Relaxed structures: FeSe

Biaxial strain was applied to a sheet of FeSe in its plane. Positive strain is tensile. Only the atoms relaxed in the strained cells.

A sheet of FeSe, -1.5% biaxial strain in its plane, relaxed in PBE (VASP) (doubtful):
4
Lattice="3.6232 0 0 0 3.6232 0 0 0 15.807" pbc="T T F"
Se 0 1.812 6.486
Fe 0 0 7.903
Fe 1.812 1.812 7.903
Se 1.812 0 9.321

A sheet of FeSe, +1.5% biaxial strain in its plane, relaxed in PBE (VASP) (doubtful):
4
Lattice="3.7335 0 0 0 3.7335 0 0 0 15.807" pbc="T T F"
Se 0 1.867 6.547
Fe 0 0 7.903
Fe 1.867 1.867 7.903
Se 1.867 0 9.26

A sheet of FeSe, +3% biaxial strain in its plane, relaxed in PBE (VASP) (doubtful):
4
Lattice="3.7887 0 0 0 3.7887 0 0 0 15.807" pbc="T T F"
Se 0 1.894 6.577
Fe 0 0 7.903
Fe 1.894 1.894 7.903
Se 1.894 0 9.23
